RuPbO4 (Cmmm)

RuPbO4 was modelled from RuSnO4 (Cmmm; itself made from RuO2 by substitution) by replacing Sn by Pb.

Structure relaxed by PBEsol in the program VASP. Relaxed separately: the machine-learned potential MACE-MPA-0.

Computing times, on virtual CPUs of a shared server
Method | k-points | One run
PBEsol (VASP) | 7×7×7 | 3.4 min on 12 CPUs
MACE-MPA-0 | n/a | 1 s on 1 CPU
One run is the wall time to compute the 12-atom cell from scratch, at fixed geometry with those k-points, plus any analysis of its bands, orbitals and charges, which differs between methods.

A machine-learned potential finds that this structure, once disturbed, distorts and gains at least 70 meV per atom. PBEsol often misses the gap of magnetic compounds like this one. The density of states is a broadened average over interpolated bands, and can be 20% or more from the value at the Fermi level itself. Bulk RuPbO4 was computed with one antiparallel order, which can lower its symmetry. At its relaxed geometry under PBEsol, the parallel order ends about 50 meV per magnetic atom higher, and no other order was tried.

{"space_group": "Cmmm (No. 65)", "abc_angstrom": [6.78, 6.796, 3.246], "angles": [90, 90, 90], "sites": [["O", "4j", 0, 0.1716, 0.5], ["O", "4g", 0.2874, 0, 0], ["Ru", "2a", 0, 0, 0], ["Pb", "2c", 0, 0.5, 0.5]]}

At 0 K, MACE-MPA-0 finds no imaginary vibration at the zone centre.

Method | Formation energy (eV/atom) | Volume per atom (Å³) | Bulk modulus (GPa) | Density of states within 0.4 eV of E_F (states/eV per atom)
PBEsol | −0.945 | 12.46 | n/a | 0.42
MACE-MPA-0 | −1.015 | 13.16 | 106 | n/a

It has no band gap in PBEsol, and the states at the Fermi level are mainly Ru d and O p. Local-orbital LDA in the program SIESTA disagrees on the density of states within 0.4 eV of E_F, giving 0.60 states/eV per atom.